Tetragonal CaPtSn from first principles

This crystal was modelled from CaNiGe (P4/nmm) by replacing Ge by Sn, then replacing Ni by Pt.

Structure relaxed by r2SCAN in our DFT code. Relaxed separately: the hybrid HSE06 (our DFT code), PBEsol (our DFT code) and the machine-learned potential SevenNet-l3i5.

Computing times, on virtual CPUs of a shared AMD EPYC server
Method | k-points | One run
r2SCAN (our DFT code) | 9×9×6 | 50 s on 1 CPU
r2SCAN (VASP) | 9×9×6 | not given
PBEsol (our DFT code) | 9×9×6 | 27 s on 1 CPU
r2SCAN+rVV10 (our DFT code) | 9×9×6 | 36 s on 1 CPU
HISS (our DFT code) | 7×7×5 | 49 s on 4 CPUs
HSE06 (our DFT code) | 7×7×5 | 47 s on 4 CPUs
SevenNet-l3i5 | n/a | under 1 s on 1 CPU
One run is the wall time to compute the 6-atom cell from scratch, at fixed geometry with those k-points, plus any analysis of its bands, orbitals and charges, which differs between methods.

A machine-learned potential finds that this structure, once disturbed, distorts and gains at least 13 meV per atom. HSE06 tends to make a metal's bands too wide and its moments too large, so a GGA is often nearer to measurement. The density of states is a broadened average over interpolated bands, and can be 20% or more from the value at the Fermi level itself.

The crystal is tetragonal (P4/nmm). Its primitive cell in fractional coordinates:
a, b, c = 4.63, 4.63, 6.846 Å; α, β, γ = 90°, 90°, 90°
Ca 0.5 0 0.3026
Ca 0 0.5 0.6974
Pt 0 0 0
Pt 0.5 0.5 0
Sn 0.5 0 0.7884
Sn 0 0.5 0.2116

At 0 K, r2SCAN finds a vibration that is very soft or unstable, though vdW-DF3-opt2 in the program Quantum ESPRESSO finds no imaginary vibration at the zone centre.

Property | Method and value
Formation energy (eV/atom) | r2SCAN gives −0.816, HSE06 gives −0.821, PBEsol gives −0.766, SevenNet-l3i5 gives −0.820
Volume per atom (Å³) | r2SCAN gives 24.46, HSE06 gives 24.55, PBEsol gives 23.76, SevenNet-l3i5 gives 25.39
Density of states at E_F (states/eV per atom) | r2SCAN gives 0.56, HSE06 gives 0.45, PBEsol gives 0.58
Highest phonon at Γ (cm⁻¹) | r2SCAN gives 199, PBEsol gives 197, SevenNet-l3i5 gives 169

It has no band gap in r2SCAN, and the states at the Fermi level are mainly Sn p and Pt d. It has none in HISS or HSE06 either.